Relaxed structures: TaMoCo5Al

One point defect at a time was put into TaMoCo5Al: Co vacancy (site 3 of 3); Al-on-Co antisite (site 3 of 3); Co-on-Mo antisite. The perfect cell has 32 atoms. Its lattice was held, and the atoms relaxed.

A neutral Co vacancy (site 3 of 3) in TaMoCo5Al (Amm2), 32-atom cell, relaxed in r2SCAN:
31
Lattice="-4.1331 5.2891 0 4.1331 5.2891 0 0 0 -8.7327" pbc="T T T"
Co -0.002 1.303 -7.936
Co -0.016 4.011 -7.904
Co 0.002 6.592 -7.936
Co 0.016 9.301 -7.904
Al -2.067 5.332 -7.525
Al 2.067 5.277 -7.474
Ta -2.067 7.933 -7.251
Ta -2.067 2.671 -7.168
Co -0.022 2.617 -5.66
Mo -0.074 5.183 -5.656
Co 0.022 7.906 -5.66
Mo 0.074 10.472 -5.656
Co 2.067 6.276 -5.27
Co 2.067 3.863 -5.076
Co -2.067 6.558 -5.106
Al -2.067 2.915 -4.12
Co -0.013 1.407 -3.578
Co 0.013 6.696 -3.578
Co 0.027 3.953 -3.535
Co -0.027 9.242 -3.535
Al 2.067 2.668 -3.028
Ta -2.067 5.252 -2.877
Ta 2.067 5.462 -2.887
Mo -0.115 2.631 -1.368
Mo 0.115 7.92 -1.368
Co -0.004 0.015 -1.286
Co 0.004 5.304 -1.286
Co 2.067 3.965 -0.776
Co -2.067 6.657 -0.785
Co -2.067 3.985 -0.71
Co 2.067 6.621 -0.676

A neutral Co vacancy (site 3 of 3) in TaMoCo5Al (Amm2), 32-atom cell, relaxed in PBEsol:
31
Lattice="-4.1228 5.2742 0 4.1228 5.2742 0 0 0 -8.6986" pbc="T T T"
Co -0.003 1.294 -7.9
Co -0.016 4 -7.877
Co 0.003 6.569 -7.9
Co 0.016 9.274 -7.877
Al -2.061 5.315 -7.483
Al 2.061 5.259 -7.437
Ta -2.061 7.909 -7.223
Ta -2.061 2.664 -7.143
Co -0.018 2.61 -5.643
Mo -0.075 5.166 -5.638
Co 0.018 7.884 -5.643
Mo 0.075 10.44 -5.638
Co 2.061 6.261 -5.251
Co 2.061 3.858 -5.057
Co -2.061 6.543 -5.082
Al -2.061 2.917 -4.109
Co -0.011 1.404 -3.564
Co 0.011 6.678 -3.564
Co 0.032 3.941 -3.518
Co -0.032 9.215 -3.518
Al 2.061 2.661 -3.007
Ta -2.061 5.241 -2.864
Ta 2.061 5.448 -2.872
Mo -0.114 2.622 -1.369
Mo 0.114 7.896 -1.369
Co -0.004 0.016 -1.285
Co 0.004 5.29 -1.285
Co 2.061 3.949 -0.775
Co -2.061 6.639 -0.78
Co -2.061 3.969 -0.71
Co 2.061 6.604 -0.672

A neutral Co vacancy (site 3 of 3) in TaMoCo5Al (Amm2), 32-atom cell, relaxed in r2SCAN+rVV10:
31
Lattice="-4.1229 5.2741 0 4.1229 5.2741 0 0 0 -8.7114" pbc="T T T"
Co -0.002 1.298 -7.916
Co -0.015 3.999 -7.887
Co 0.002 6.572 -7.916
Co 0.015 9.273 -7.887
Al -2.061 5.317 -7.505
Al 2.061 5.262 -7.453
Ta -2.061 7.91 -7.235
Ta -2.061 2.664 -7.15
Co -0.021 2.609 -5.647
Mo -0.076 5.167 -5.643
Co 0.021 7.883 -5.647
Mo 0.076 10.441 -5.643
Co 2.061 6.259 -5.257
Co 2.061 3.851 -5.063
Co -2.061 6.542 -5.092
Al -2.061 2.909 -4.111
Co -0.013 1.402 -3.57
Co 0.013 6.676 -3.57
Co 0.028 3.943 -3.526
Co -0.028 9.217 -3.526
Al 2.061 2.661 -3.017
Ta -2.061 5.237 -2.87
Ta 2.061 5.448 -2.88
Mo -0.117 2.624 -1.368
Mo 0.117 7.898 -1.368
Co -0.004 0.015 -1.283
Co 0.004 5.289 -1.283
Co 2.061 3.955 -0.774
Co -2.061 6.637 -0.783
Co -2.061 3.975 -0.708
Co 2.061 6.6 -0.674

A neutral Al-on-Co antisite (site 3 of 3) in TaMoCo5Al (Amm2), 32-atom cell, relaxed in r2SCAN:
32
Lattice="-4.1331 5.2891 0 4.1331 5.2891 0 0 0 -8.7327" pbc="T T T"
Co -0.006 1.264 -7.994
Co 0.006 6.553 -7.994
Co -0.014 4.018 -7.935
Co 0.014 9.307 -7.935
Al 2.067 5.24 -7.515
Al -2.067 5.276 -7.521
Ta 2.067 7.853 -7.404
Ta -2.067 7.904 -7.276
Mo -0.046 0.13 -5.719
Co -0.008 2.677 -5.721
Mo 0.046 5.419 -5.719
Co 0.008 7.966 -5.721
Al -2.067 3.876 -5.115
Co 2.067 3.975 -5.146
Co 2.067 6.545 -5.137
Co -2.067 6.555 -5.141
Co -0.011 1.405 -3.573
Co -0.029 3.936 -3.618
Co 0.011 6.694 -3.573
Co 0.029 9.225 -3.618
Al -2.067 7.928 -3.166
Al 2.067 7.901 -2.974
Ta -2.067 5.302 -2.853
Ta 2.067 5.258 -2.941
Mo 0.031 2.682 -1.321
Co 0.003 5.286 -1.325
Co 4.13 5.286 -1.325
Mo -0.031 7.971 -1.321
Co -2.067 3.948 -0.775
Co 2.067 3.946 -0.776
Co -2.067 6.625 -0.768
Co 2.067 6.591 -0.8

A neutral Al-on-Co antisite (site 3 of 3) in TaMoCo5Al (Amm2), 32-atom cell, relaxed in PBEsol:
32
Lattice="-4.1228 5.2742 0 4.1228 5.2742 0 0 0 -8.6986" pbc="T T T"
Co -0.006 1.258 -7.961
Co 0.006 6.532 -7.961
Co -0.012 4.01 -7.905
Co 0.012 9.284 -7.905
Al 2.061 5.228 -7.472
Al -2.061 5.265 -7.483
Ta 2.061 7.836 -7.38
Ta -2.061 7.886 -7.251
Mo -0.044 0.125 -5.7
Co -0.004 2.665 -5.706
Mo 0.044 5.399 -5.7
Co 0.004 7.94 -5.706
Al -2.061 3.863 -5.096
Co 2.061 3.966 -5.126
Co -2.061 6.538 -5.12
Co 2.061 6.527 -5.12
Co -0.01 1.401 -3.56
Co -0.027 3.92 -3.601
Co 0.01 6.676 -3.56
Co 0.027 9.194 -3.601
Al -2.061 7.908 -3.139
Al 2.061 7.879 -2.954
Ta 2.061 5.246 -2.93
Ta -2.061 5.29 -2.846
Mo 0.029 2.671 -1.319
Co 0.002 5.27 -1.326
Mo -0.029 7.945 -1.319
Co -0.002 10.544 -1.326
Co -2.061 3.94 -0.772
Co 2.061 3.936 -0.774
Co -2.061 6.608 -0.766
Co 2.061 6.573 -0.793

A neutral Al-on-Co antisite (site 3 of 3) in TaMoCo5Al (Amm2), 32-atom cell, relaxed in r2SCAN+rVV10:
32
Lattice="-4.1229 5.2741 0 4.1229 5.2741 0 0 0 -8.7114" pbc="T T T"
Co -0.005 1.261 -7.975
Co 0.005 6.535 -7.975
Co -0.014 4.006 -7.917
Co 0.014 9.28 -7.917
Al 2.061 5.226 -7.494
Al -2.061 5.262 -7.499
Ta 2.061 7.832 -7.385
Ta -2.061 7.883 -7.259
Mo -0.046 0.127 -5.706
Co -0.007 2.669 -5.708
Mo 0.046 5.401 -5.706
Co 0.007 7.943 -5.708
Al -2.061 3.864 -5.102
Co 2.061 3.961 -5.132
Co -2.061 6.54 -5.128
Co 2.061 6.528 -5.125
Co -0.01 1.401 -3.566
Co -0.027 3.924 -3.609
Co 0.01 6.675 -3.566
Co 0.027 9.198 -3.609
Al -2.061 7.906 -3.154
Al 2.061 7.879 -2.967
Ta 2.061 5.244 -2.933
Ta -2.061 5.287 -2.848
Mo 0.031 2.672 -1.319
Co 0.003 5.271 -1.323
Co 4.12 5.271 -1.323
Mo -0.031 7.947 -1.319
Co -2.061 3.94 -0.773
Co 2.061 3.937 -0.773
Co -2.061 6.604 -0.766
Co 2.061 6.571 -0.797

A neutral Co-on-Mo antisite in TaMoCo5Al (Amm2), 32-atom cell, spin-polarized, relaxed in r2SCAN (doubtful):
{"group": "Cmm2", "cell": {"a": 8.266, "b": 10.578, "c": 8.733}, "sites": [["Al", "4c", 0.25, 0.25, 0.3607], ["Al", "4d", 0.2399, 0, 0.8518], ["Co", "2a", 0, 0, 0.1506], ["Co", "2a", 0, 0, 0.6446], ["Co", "2b", 0, 0.5, 0.1529], ["Co", "4e", 0, 0.1222, 0.911], ["Co", "4e", 0, 0.1289, 0.4125], ["Co", "4e", 0, 0.2487, 0.6497], ["Co", "4e", 0, 0.3716, 0.4109], ["Co", "4e", 0, 0.3822, 0.9074], ["Co", "8f", 0.2463, 0.1218, 0.5941], ["Co", "8f", 0.2496, 0.3747, 0.0903], ["Mo", "2b", 0, 0.5, 0.6537], ["Mo", "4e", 0, 0.2477, 0.1525], ["Ta", "4c", 0.25, 0.25, 0.8393], ["Ta", "4d", 0.2498, 0, 0.3345]]}

A neutral Co-on-Mo antisite in TaMoCo5Al (Amm2), 32-atom cell, spin-polarized, relaxed in PBEsol:
{"group": "Cmm2", "cell": {"a": 8.246, "b": 10.548, "c": 8.699}, "sites": [["Al", "4c", 0.25, 0.25, 0.3593], ["Al", "4d", 0.238, 0, 0.8464], ["Co", "2a", 0, 0, 0.1528], ["Co", "2a", 0, 0, 0.6527], ["Co", "2b", 0, 0.5, 0.1545], ["Co", "4e", 0, 0.1228, 0.9141], ["Co", "4e", 0, 0.1308, 0.4133], ["Co", "4e", 0, 0.2503, 0.6516], ["Co", "4e", 0, 0.3708, 0.4138], ["Co", "4e", 0, 0.3835, 0.9112], ["Co", "8f", 0.246, 0.1227, 0.5912], ["Co", "8f", 0.2489, 0.3765, 0.0874], ["Mo", "2b", 0, 0.5, 0.6563], ["Mo", "4e", 0, 0.2475, 0.1534], ["Ta", "4c", 0.25, 0.25, 0.836], ["Ta", "4d", 0.249, 0, 0.3354]]}

A neutral Co-on-Mo antisite in TaMoCo5Al (Amm2), 32-atom cell, spin-polarized, relaxed in r2SCAN+rVV10 (doubtful):
{"group": "Cmm2", "cell": {"a": 8.246, "b": 10.548, "c": 8.711}, "sites": [["Al", "4c", 0.25, 0.25, 0.3606], ["Al", "4d", 0.2394, 0, 0.8514], ["Co", "2a", 0, 0, 0.1504], ["Co", "2a", 0, 0, 0.6448], ["Co", "2b", 0, 0.5, 0.1529], ["Co", "4e", 0, 0.1223, 0.9116], ["Co", "4e", 0, 0.1289, 0.4126], ["Co", "4e", 0, 0.2486, 0.6499], ["Co", "4e", 0, 0.3715, 0.4112], ["Co", "4e", 0, 0.3824, 0.9077], ["Co", "8f", 0.2462, 0.1219, 0.5938], ["Co", "8f", 0.2494, 0.3747, 0.09], ["Mo", "2b", 0, 0.5, 0.654], ["Mo", "4e", 0, 0.2477, 0.1528], ["Ta", "4c", 0.25, 0.25, 0.839], ["Ta", "4d", 0.2498, 0, 0.3343]]}
